Relaxed structures: Co3PdGeSi3

A uniaxial stress strained Co3PdGeSi3 along [0001]. Positive strain is tensile. Indices refer to the conventional cell of the ordered crystal (R3). The atoms and the rest of the lattice relaxed, so that the only stress is the imposed one.

Co3PdGeSi3 (R3), -1.2% uniaxial strain along [0001], relaxed in PBE (Quantum ESPRESSO):
{"group": "R3", "cell": {"a": 6.474, "c": 7.991}, "sites": [["Co", "9b", 0.0912, 0.6861, 0.5522], ["Ge", "3a", 0, 0, 0.6683], ["Pd", "3a", 0, 0, 0.3558], ["Si", "9b", 0.0329, 0.261, 0.1064]]}

Co3PdGeSi3 (R3), -2.4% uniaxial strain along [0001], relaxed in PBE (Quantum ESPRESSO):
{"group": "R3", "cell": {"a": 6.497, "c": 7.894}, "sites": [["Co", "9b", 0.0199, 0.7573, 0.1144], ["Ge", "3a", 0, 0, 0.3309], ["Pd", "3a", 0, 0, 0.6448], ["Si", "9b", 0.1042, 0.4049, 0.5604]]}

Co3PdGeSi3 (R3), -3.6% uniaxial strain along [0001], relaxed in PBE (Quantum ESPRESSO):
{"group": "R3", "cell": {"a": 6.523, "c": 7.797}, "sites": [["Co", "9b", 0.0206, 0.7565, 0.1143], ["Ge", "3a", 0, 0, 0.3299], ["Pd", "3a", 0, 0, 0.6455], ["Si", "9b", 0.1032, 0.4041, 0.5606]]}

Co3PdGeSi3 (R3), -3.6% uniaxial strain along [0001], other dimensions held, relaxed in PBE (Quantum ESPRESSO):
{"group": "R3", "cell": {"a": 6.449, "c": 7.797}, "sites": [["Co", "9b", 0.0233, 0.7584, 0.1139], ["Ge", "3a", 0, 0, 0.331], ["Pd", "3a", 0, 0, 0.6466], ["Si", "9b", 0.1026, 0.4041, 0.5602]]}
